Relaxed structures: Sn3Ge6Si

Biaxial strain was applied to Sn3Ge6Si in the (0001) plane. Positive strain is tensile. Indices refer to the conventional cell of the ordered crystal (R3m). The atoms and the rest of the lattice relaxed, so that the only stress is the imposed one.

Sn3Ge6Si (R3m), -1% biaxial strain in the (0001) plane, relaxed in PBEsol (VASP):
{"group": "R3m", "cell": {"a": 4.146, "c": 51.506}, "sites": [["Ge", "3a", 0, 0, 0.1486], ["Ge", "3a", 0, 0, 0.1962], ["Ge", "3a", 0, 0, 0.3518], ["Ge", "3a", 0, 0, 0.5999], ["Ge", "3a", 0, 0, 0.8005], ["Ge", "3a", 0, 0, 0.9481], ["Si", "3a", 0, 0, 0.7539], ["Sn", "3a", 0, 0, 0.4029], ["Sn", "3a", 0, 0, 0.5485], ["Sn", "3a", 0, 0, 0.9995]]}

Sn3Ge6Si (R3m), -0.5% biaxial strain in the (0001) plane, relaxed in PBEsol (VASP):
{"group": "R3m", "cell": {"a": 4.167, "c": 51.382}, "sites": [["Ge", "3a", 0, 0, 0.052], ["Ge", "3a", 0, 0, 0.1994], ["Ge", "3a", 0, 0, 0.4], ["Ge", "3a", 0, 0, 0.6483], ["Ge", "3a", 0, 0, 0.8037], ["Ge", "3a", 0, 0, 0.8514], ["Si", "3a", 0, 0, 0.2462], ["Sn", "3a", 0, 0, 0.0004], ["Sn", "3a", 0, 0, 0.4516], ["Sn", "3a", 0, 0, 0.597]]}

Sn3Ge6Si (R3m), +0.5% biaxial strain in the (0001) plane, relaxed in PBEsol (VASP):
{"group": "R3m", "cell": {"a": 4.209, "c": 51.144}, "sites": [["Ge", "3a", 0, 0, 0.1485], ["Ge", "3a", 0, 0, 0.1965], ["Ge", "3a", 0, 0, 0.3515], ["Ge", "3a", 0, 0, 0.6001], ["Ge", "3a", 0, 0, 0.8006], ["Ge", "3a", 0, 0, 0.948], ["Si", "3a", 0, 0, 0.7536], ["Sn", "3a", 0, 0, 0.4031], ["Sn", "3a", 0, 0, 0.5483], ["Sn", "3a", 0, 0, 0.9998]]}

Sn3Ge6Si (R3m), +1% biaxial strain in the (0001) plane, relaxed in PBEsol (VASP):
{"group": "R3m", "cell": {"a": 4.23, "c": 51.031}, "sites": [["Ge", "3a", 0, 0, 0.0521], ["Ge", "3a", 0, 0, 0.1993], ["Ge", "3a", 0, 0, 0.3999], ["Ge", "3a", 0, 0, 0.6486], ["Ge", "3a", 0, 0, 0.8034], ["Ge", "3a", 0, 0, 0.8515], ["Si", "3a", 0, 0, 0.2465], ["Sn", "3a", 0, 0, 0.0001], ["Sn", "3a", 0, 0, 0.4518], ["Sn", "3a", 0, 0, 0.5968]]}

Sn3Ge6Si (R3m), +1% biaxial strain in the (0001) plane, other dimensions held, relaxed in PBEsol (VASP):
{"group": "R3m", "cell": {"a": 4.23, "c": 51.261}, "sites": [["Ge", "3a", 0, 0, 0.052], ["Ge", "3a", 0, 0, 0.1994], ["Ge", "3a", 0, 0, 0.3999], ["Ge", "3a", 0, 0, 0.6485], ["Ge", "3a", 0, 0, 0.8035], ["Ge", "3a", 0, 0, 0.8515], ["Si", "3a", 0, 0, 0.2464], ["Sn", "3a", 0, 0, 0.0001], ["Sn", "3a", 0, 0, 0.4518], ["Sn", "3a", 0, 0, 0.5969]]}
